Orthorhombic Co2GaO3F from first principles

The starting structure is that of Mg2BO3F (Pnma), with Mg replaced by Co, and B replaced by Ga.

VASP relaxed the atoms and the lattice in PBE+U, with PBE PAW potentials (O, F, Co, Ga_d), a 520 eV cutoff, Gaussian smearing of 0.05 eV, U = 3.32 eV on Co d and 2×7×2 k-points along the computed cell's own vectors. r2SCAN was run once at that geometry, with no U, from the same starting spins. The spins are collinear and spin–orbit coupling is left out, so no moment has an orbital part. An atom's moment is the part within a sphere round it, so the atoms' moments needn't add up to the cell's. In a test, such moments on V to Ni lay typically 0.2 to 0.4 μB from measured ordered moments. In a test, a search of spin orders like the one below ended with antiparallel spins for three in four known antiferromagnets, and with parallel ones for seven in eight ferromagnets.

Computing times, on virtual CPUs of a shared server
Method | k-points | Work | Runs | Total CPU time
PBE+U (VASP) | 2×7×2 | 1 cell of 28 atoms, relaxed | 4 | 10 h
r2SCAN (VASP) | 2×7×2 | 1 cell of 28 atoms, fixed geometry | 1 | 3.4 h
A total includes any relaxation, mostly from another method's geometry, and further runs for band edges, spin states, other properties or references, whose cells and meshes can differ.

The atoms moved far, or the cell changed much in shape, as it relaxed. So its bonds may not be those of the starting structure. The PBE+U formation energy is against the pure elements, each relaxed by the same method but with no U on Co. It includes the fitted corrections of Wang et al. (2021) that the Materials Project uses: −0.687 eV for each O, −0.462 eV for each F and −1.638 eV for each Co. In a test on known compounds, such values lay typically 0.05 eV per atom from measured enthalpies, and over 0.18 in one case of ten. It doesn't show whether the crystal is stable against other compounds.

The crystal is orthorhombic, Pnma (No. 62), with a = 10.426 Å, b = 3.254 Å, c = 9.796 Å. These and the sites are of the conventional cell, and the computed one has 28 atoms.

Element | Site | Position | Spin moment in PBE+U (μB) | Spin moment in r2SCAN (μB)
O | 4c | 0.1908, 1/4, 0.6927 | 0.13 | 0.18
O | 4c | 0.0692, 3/4, 0.4223 | 0.03 | 0.03
O | 4c | 0.2853, 1/4, 0.4223 | 0.15 | 0.20
F | 4c | 0.0414, 1/4, 0.1195 | 0.06 | 0.08
Co | 4c | 0.2059, 1/4, 0.2373 | 2.70 | 2.65
Co | 4c | 0.1059, 1/4, 0.8907 | 2.75 | 2.71
Ga | 4c | 0.1188, 1/4, 0.5161 | 0.02 | 0.01

Net spin moment of the 28-atom cell: PBE+U gives 24.00 μB, r2SCAN gives 24.00 μB
Formation energy: PBE+U gives −1.768 eV/atom
Volume: PBE+U gives 11.87 Å³ per atom

In PBE+U the state given has parallel spins, and a gap at the computed k-points. Its spins started with sizes of 4 μB on Co. The crystal was first relaxed from a start with parallel spins, and two other patterns of signs were then tried at that geometry. The first state is the one given. The nearest other had antiparallel spins that cancel, and lay 41 meV per atom of Co above it. An order that wasn't tried may lie lower. The relaxation kept the symmetry of the atoms and their starting spins. Any distortions of under 0.02 Å were then averaged out.